Relaxed structures: Hf2Ge

In Hf2Ge, one Hf atom in 16 was replaced by K, Ru or Au. All runs used one cell of 24 atoms, in which the atoms and the lattice relaxed.

K substituting for Hf in Hf2Ge (I4/mcm), 1 in 16, relaxed in r2SCAN:
{"group": "Imm2", "cell": {"a": 9.508, "b": 10.697, "c": 9.302}, "sites": [["Ge", "8e", 0.2448, 0.3722, 0.249], ["Ge", "8e", 0.2491, 0.1246, 0.255], ["Hf", "2a", 0, 0, 0.3333], ["Hf", "2b", 0, 0.5, 0.3427], ["Hf", "2b", 0, 0.5, 0.6573], ["Hf", "4c", 0.1501, 0.5, 0.0001], ["Hf", "4c", 0.1566, 0, 0.0049], ["Hf", "4d", 0, 0.2462, 0.1574], ["Hf", "4d", 0, 0.2521, 0.8435], ["Hf", "8e", 0.1563, 0.2591, 0.4994], ["K", "2a", 0, 0, 0.6411]]}

K substituting for Hf in Hf2Ge (I4/mcm), 1 in 16, relaxed in PBEsol:
{"group": "Imm2", "cell": {"a": 9.416, "b": 10.618, "c": 9.243}, "sites": [["Ge", "8e", 0.2449, 0.3726, 0.2494], ["Ge", "8e", 0.2493, 0.1247, 0.2547], ["Hf", "2a", 0, 0, 0.3327], ["Hf", "2b", 0, 0.5, 0.3433], ["Hf", "2b", 0, 0.5, 0.6577], ["Hf", "4c", 0.1508, 0.5, 0], ["Hf", "4c", 0.1571, 0, 0.0043], ["Hf", "4d", 0, 0.2462, 0.1571], ["Hf", "4d", 0, 0.2522, 0.8441], ["Hf", "8e", 0.1566, 0.2585, 0.4995], ["K", "2a", 0, 0, 0.6408]]}

K substituting for Hf in Hf2Ge (I4/mcm), 1 in 16, relaxed in HSE06:
{"group": "Imm2", "cell": {"a": 9.557, "b": 10.684, "c": 9.333}, "sites": [["Ge", "8e", 0.2451, 0.3724, 0.2487], ["Ge", "8e", 0.2488, 0.1246, 0.2552], ["Hf", "2a", 0, 0, 0.3355], ["Hf", "2b", 0, 0.5, 0.3422], ["Hf", "2b", 0, 0.5, 0.6567], ["Hf", "4c", 0.1493, 0.5, 0.9998], ["Hf", "4c", 0.1551, 0, 0.0054], ["Hf", "4d", 0, 0.2465, 0.1577], ["Hf", "4d", 0, 0.2516, 0.8431], ["Hf", "8e", 0.1556, 0.2595, 0.499], ["K", "2a", 0, 0, 0.6423]]}

K substituting for Hf in Hf2Ge (I4/mcm), 1 in 16, relaxed in HSEsol:
{"group": "Imm2", "cell": {"a": 9.467, "b": 10.594, "c": 9.254}, "sites": [["Ge", "8e", 0.2452, 0.3726, 0.2487], ["Ge", "8e", 0.2488, 0.1246, 0.2551], ["Hf", "2a", 0, 0, 0.3365], ["Hf", "2b", 0, 0.5, 0.3424], ["Hf", "2b", 0, 0.5, 0.657], ["Hf", "4c", 0.1495, 0.5, 0.9997], ["Hf", "4c", 0.1553, 0, 0.0051], ["Hf", "4d", 0, 0.2464, 0.1576], ["Hf", "4d", 0, 0.2515, 0.8432], ["Hf", "8e", 0.1558, 0.2594, 0.4991], ["K", "2a", 0, 0, 0.6412]]}

Ru substituting for Hf in Hf2Ge (I4/mcm), 1 in 16, relaxed in r2SCAN:
{"group": "Imm2", "cell": {"a": 9.154, "b": 10.64, "c": 9.274}, "sites": [["Ge", "8e", 0.2411, 0.122, 0.7471], ["Ge", "8e", 0.2465, 0.1237, 0.2513], ["Hf", "2a", 0, 0, 0.3649], ["Hf", "2b", 0, 0.5, 0.3405], ["Hf", "2b", 0, 0.5, 0.6552], ["Hf", "4c", 0.1583, 0, 0.0004], ["Hf", "4c", 0.1587, 0.5, 0.0004], ["Hf", "4d", 0, 0.2527, 0.8428], ["Hf", "4d", 0, 0.2538, 0.1528], ["Hf", "8e", 0.1592, 0.2555, 0.4998], ["Ru", "2a", 0, 0, 0.6541]]}

Ru substituting for Hf in Hf2Ge (I4/mcm), 1 in 16, relaxed in PBEsol:
{"group": "Imm2", "cell": {"a": 9.078, "b": 10.572, "c": 9.211}, "sites": [["Ge", "8e", 0.2411, 0.1223, 0.7472], ["Ge", "8e", 0.2462, 0.1239, 0.2509], ["Hf", "2a", 0, 0, 0.366], ["Hf", "2b", 0, 0.5, 0.3401], ["Hf", "2b", 0, 0.5, 0.6554], ["Hf", "4c", 0.1581, 0, 0], ["Hf", "4c", 0.1591, 0.5, 0.0002], ["Hf", "4d", 0, 0.2531, 0.8431], ["Hf", "4d", 0, 0.2544, 0.1527], ["Hf", "8e", 0.159, 0.2551, 0.4995], ["Ru", "2a", 0, 0, 0.6565]]}

Ru substituting for Hf in Hf2Ge (I4/mcm), 1 in 16, relaxed in HSE06:
{"group": "Imm2", "cell": {"a": 9.175, "b": 10.653, "c": 9.299}, "sites": [["Ge", "8e", 0.24, 0.1217, 0.7467], ["Ge", "8e", 0.2464, 0.1236, 0.2515], ["Hf", "2a", 0, 0, 0.3668], ["Hf", "2b", 0, 0.5, 0.3405], ["Hf", "2b", 0, 0.5, 0.6547], ["Hf", "4c", 0.1587, 0.5, 0.0005], ["Hf", "4c", 0.159, 0, 0.0004], ["Hf", "4d", 0, 0.2531, 0.8427], ["Hf", "4d", 0, 0.2539, 0.1524], ["Hf", "8e", 0.1597, 0.2561, 0.5001], ["Ru", "2a", 0, 0, 0.6531]]}

Ru substituting for Hf in Hf2Ge (I4/mcm), 1 in 16, relaxed in HSEsol:
{"group": "Imm2", "cell": {"a": 9.092, "b": 10.566, "c": 9.223}, "sites": [["Ge", "8e", 0.2401, 0.1218, 0.7468], ["Ge", "8e", 0.2463, 0.1236, 0.2513], ["Hf", "2a", 0, 0, 0.3666], ["Hf", "2b", 0, 0.5, 0.3404], ["Hf", "2b", 0, 0.5, 0.6548], ["Hf", "4c", 0.1587, 0, 0.0002], ["Hf", "4c", 0.1589, 0.5, 0.0004], ["Hf", "4d", 0, 0.2532, 0.8429], ["Hf", "4d", 0, 0.2541, 0.1523], ["Hf", "8e", 0.1595, 0.2559, 0.5], ["Ru", "2a", 0, 0, 0.6546]]}

Au substituting for Hf in Hf2Ge (I4/mcm), 1 in 16, relaxed in r2SCAN:
{"group": "Imm2", "cell": {"a": 9.33, "b": 10.626, "c": 9.264}, "sites": [["Au", "2a", 0, 0, 0.6391], ["Ge", "8e", 0.2471, 0.3738, 0.2518], ["Ge", "8e", 0.2484, 0.1243, 0.2529], ["Hf", "2a", 0, 0, 0.3392], ["Hf", "2b", 0, 0.5, 0.3433], ["Hf", "2b", 0, 0.5, 0.657], ["Hf", "4c", 0.1569, 0.5, 0.002], ["Hf", "4c", 0.1577, 0, 0.0025], ["Hf", "4d", 0, 0.2486, 0.1532], ["Hf", "4d", 0, 0.2489, 0.8403], ["Hf", "8e", 0.1565, 0.2534, 0.5016]]}

Au substituting for Hf in Hf2Ge (I4/mcm), 1 in 16, relaxed in PBEsol:
{"group": "Imm2", "cell": {"a": 9.234, "b": 10.557, "c": 9.207}, "sites": [["Au", "2a", 0, 0, 0.644], ["Ge", "8e", 0.2473, 0.3738, 0.252], ["Ge", "8e", 0.2482, 0.1244, 0.2521], ["Hf", "2a", 0, 0, 0.3409], ["Hf", "2b", 0, 0.5, 0.3432], ["Hf", "2b", 0, 0.5, 0.6569], ["Hf", "4c", 0.1577, 0.5, 0.0012], ["Hf", "4c", 0.1579, 0, 0.002], ["Hf", "4d", 0, 0.2487, 0.1524], ["Hf", "4d", 0, 0.2497, 0.8408], ["Hf", "8e", 0.1566, 0.2527, 0.5014]]}

Au substituting for Hf in Hf2Ge (I4/mcm), 1 in 16, relaxed in HSE06:
{"group": "Imm2", "cell": {"a": 9.376, "b": 10.631, "c": 9.282}, "sites": [["Au", "2a", 0, 0, 0.6437], ["Ge", "8e", 0.2471, 0.3738, 0.251], ["Ge", "8e", 0.2482, 0.1241, 0.2531], ["Hf", "2a", 0, 0, 0.3407], ["Hf", "2b", 0, 0.5, 0.3428], ["Hf", "2b", 0, 0.5, 0.6562], ["Hf", "4c", 0.1565, 0.5, 0.0021], ["Hf", "4c", 0.1573, 0, 0.0025], ["Hf", "4d", 0, 0.2483, 0.1534], ["Hf", "4d", 0, 0.2484, 0.8399], ["Hf", "8e", 0.1563, 0.2543, 0.5012]]}

Au substituting for Hf in Hf2Ge (I4/mcm), 1 in 16, relaxed in HSEsol:
{"group": "Imm2", "cell": {"a": 9.279, "b": 10.546, "c": 9.211}, "sites": [["Au", "2a", 0, 0, 0.6451], ["Ge", "8e", 0.2473, 0.3737, 0.2512], ["Ge", "8e", 0.2481, 0.1242, 0.2528], ["Hf", "2a", 0, 0, 0.3411], ["Hf", "2b", 0, 0.5, 0.3428], ["Hf", "2b", 0, 0.5, 0.6561], ["Hf", "4c", 0.1572, 0.5, 0.0019], ["Hf", "4c", 0.1575, 0, 0.0023], ["Hf", "4d", 0, 0.2485, 0.1529], ["Hf", "4d", 0, 0.2489, 0.8402], ["Hf", "8e", 0.1564, 0.254, 0.5011]]}
